Relaxed structures: TaWMo

Superlattices of TaWMo and NbWMo were built with (100) interfaces. Each has n planes of Ta and then n of Nb, and n was varied. Indices refer to the conventional cell of the ordered crystal (Fmm2). Each stands free: its atoms and lattice relaxed, so the two kinds of layer share one in-plane lattice. The two pure crystals are given unstrained, in the same structure.

TaNbW2Mo2 (Amm2), 1 + 1 superlattice, relaxed in LDA (VASP):
{"group": "Amm2", "cell": {"a": 3.162, "b": 4.497, "c": 13.386}, "sites": [["Mo", "2a", 0, 0, 0.9974], ["Mo", "2b", 0.5, 0, 0.4981], ["Nb", "2a", 0, 0, 0.6662], ["Ta", "2b", 0.5, 0, 0.1662], ["W", "2a", 0, 0, 0.3364], ["W", "2b", 0.5, 0, 0.8357]]}

NbWMo (Fmm2), relaxed in LDA (VASP):
{"group": "Fmm2", "cell": {"a": 3.159, "b": 4.487, "c": 13.403}, "sites": [["Mo", "4a", 0, 0, 0.0024], ["Nb", "4a", 0, 0, 0.3338], ["W", "4a", 0, 0, 0.6639]]}
